Relaxed structures: Mg4PdAl

The outermost plane of Mg on both faces of a (100) film of Mg4PdAl was replaced by Ag, Cd or In. The film has 18 atoms in its cell. They relaxed, at the in-plane lattice that an earlier step gave it.

A (100) film of Mg4PdAl, about 10 Å thick, relaxed in PBEsol (our DFT code):
18
Lattice="6.7207 0 0 0 5.1594 0 0 0 21.888" pbc="T T F"
Mg 5.585 1.538 6.642
Mg 1.136 3.621 6.642
Al 3.36 0 7.306
Pd 3.36 2.58 7.683
Mg 1.126 1.245 8.676
Mg 5.595 3.915 8.676
Mg 4.404 1.268 9.842
Mg 2.317 3.891 9.842
Pd 0 0 10.944
Al 0 2.58 10.944
Mg 2.317 1.268 12.046
Mg 4.404 3.891 12.046
Mg 5.595 1.245 13.212
Mg 1.126 3.915 13.212
Pd 3.36 2.58 14.205
Al 3.36 0 14.582
Mg 1.136 1.538 15.246
Mg 5.585 3.621 15.246

A (100) film of Mg4PdAl, about 10 Å thick, relaxed in r2SCAN (VASP):
18
Lattice="6.7207 0 0 0 5.1594 0 0 0 21.888" pbc="T T F"
Mg 5.605 1.509 6.689
Mg 1.115 3.65 6.689
Al 3.36 0 7.295
Pd 3.36 2.58 7.662
Mg 1.142 1.244 8.691
Mg 5.578 3.915 8.691
Mg 4.396 1.274 9.838
Mg 2.325 3.886 9.838
Pd 0 0 10.944
Al 0 2.58 10.944
Mg 2.325 1.274 12.05
Mg 4.396 3.886 12.05
Mg 5.578 1.244 13.197
Mg 1.142 3.915 13.197
Pd 3.36 2.58 14.226
Al 3.36 0 14.593
Mg 1.115 1.509 15.199
Mg 5.605 3.65 15.199

A (100) film of Mg4PdAl, about 10 Å thick, with Ag for the outermost Mg, relaxed in PBEsol (our DFT code):
18
Lattice="6.7207 0 0 0 5.1594 0 0 0 21.6042" pbc="T T F"
Al 3.36 0 7.148
Ag 5.694 1.119 7.052
Ag 1.027 4.041 7.052
Pd 3.36 2.58 7.569
Mg 1.174 1.348 8.518
Mg 5.547 3.812 8.518
Mg 4.425 1.249 9.697
Mg 2.296 3.911 9.697
Pd 0 0 10.802
Al 0 2.58 10.802
Mg 2.296 1.249 11.907
Mg 4.425 3.911 11.907
Mg 5.547 1.348 13.086
Mg 1.174 3.812 13.086
Pd 3.36 2.58 14.035
Al 3.36 0 14.456
Ag 1.027 1.119 14.552
Ag 5.694 4.041 14.552

A (100) film of Mg4PdAl, about 10 Å thick, with Ag for the outermost Mg, relaxed in r2SCAN (VASP):
18
Lattice="6.7207 0 0 0 5.1594 0 0 0 21.6042" pbc="T T F"
Ag 5.708 1.122 7.011
Ag 1.013 4.038 7.011
Al 3.36 0 7.167
Pd 3.36 2.58 7.558
Mg 1.171 1.341 8.526
Mg 5.55 3.818 8.526
Mg 4.423 1.256 9.692
Mg 2.297 3.903 9.692
Pd 0 0 10.802
Al 0 2.58 10.802
Mg 2.297 1.256 11.912
Mg 4.423 3.903 11.912
Mg 5.55 1.341 13.079
Mg 1.171 3.818 13.079
Pd 3.36 2.58 14.046
Al 3.36 0 14.437
Ag 1.013 1.122 14.593
Ag 5.708 4.038 14.593

A (100) film of Mg4PdAl, about 10 Å thick, with Cd for the outermost Mg, relaxed in PBEsol (our DFT code):
18
Lattice="6.7207 0 0 0 5.1594 0 0 0 21.6042" pbc="T T F"
Cd 5.73 1.422 6.679
Cd 0.99 3.738 6.679
Al 3.36 0 7.076
Pd 3.36 2.58 7.526
Mg 1.183 1.261 8.551
Mg 5.538 3.898 8.551
Mg 4.383 1.272 9.701
Mg 2.338 3.887 9.701
Pd 0 0 10.802
Al 0 2.58 10.802
Mg 2.338 1.272 11.904
Mg 4.383 3.887 11.904
Mg 5.538 1.261 13.053
Mg 1.183 3.898 13.053
Pd 3.36 2.58 14.078
Al 3.36 0 14.528
Cd 0.99 1.422 14.926
Cd 5.73 3.738 14.926

A (100) film of Mg4PdAl, about 10 Å thick, with Cd for the outermost Mg, relaxed in r2SCAN (VASP):
18
Lattice="6.7207 0 0 0 5.1594 0 0 0 21.6042" pbc="T T F"
Cd 5.742 1.399 6.654
Cd 0.979 3.76 6.654
Al 3.36 0 7.082
Pd 3.36 2.58 7.518
Mg 1.186 1.269 8.557
Mg 5.534 3.891 8.557
Mg 4.379 1.273 9.698
Mg 2.342 3.887 9.698
Pd 0 0 10.802
Al 0 2.58 10.802
Mg 2.342 1.273 11.906
Mg 4.379 3.887 11.906
Mg 5.534 1.269 13.047
Mg 1.186 3.891 13.047
Pd 3.36 2.58 14.086
Al 3.36 0 14.523
Cd 0.979 1.399 14.95
Cd 5.742 3.76 14.95

A (100) film of Mg4PdAl, about 10 Å thick, with In for the outermost Mg, relaxed in PBEsol (our DFT code):
18
Lattice="6.7207 0 0 0 5.1594 0 0 0 21.6042" pbc="T T F"
In 5.69 1.456 6.566
In 1.03 3.704 6.566
Al 3.36 0 7.161
Pd 3.36 2.58 7.544
Mg 1.166 1.235 8.569
Mg 5.555 3.925 8.569
Mg 4.399 1.297 9.723
Mg 2.322 3.863 9.723
Pd 0 0 10.802
Al 0 2.58 10.802
Mg 2.322 1.297 11.882
Mg 4.399 3.863 11.882
Mg 5.555 1.235 13.035
Mg 1.166 3.925 13.035
Pd 3.36 2.58 14.06
Al 3.36 0 14.443
In 1.03 1.456 15.038
In 5.69 3.704 15.038

A (100) film of Mg4PdAl, about 10 Å thick, with In for the outermost Mg, relaxed in r2SCAN (VASP):
18
Lattice="6.7207 0 0 0 5.1594 0 0 0 21.6042" pbc="T T F"
In 5.695 1.432 6.548
In 1.026 3.728 6.548
Al 3.36 0 7.165
Pd 3.36 2.58 7.533
Mg 1.168 1.24 8.573
Mg 5.553 3.919 8.573
Mg 4.395 1.299 9.718
Mg 2.326 3.861 9.718
Pd 0 0 10.802
Al 0 2.58 10.802
Mg 2.326 1.299 11.886
Mg 4.395 3.861 11.886
Mg 5.553 1.24 13.031
Mg 1.168 3.919 13.031
Pd 3.36 2.58 14.072
Al 3.36 0 14.44
In 1.026 1.432 15.056
In 5.695 3.728 15.056
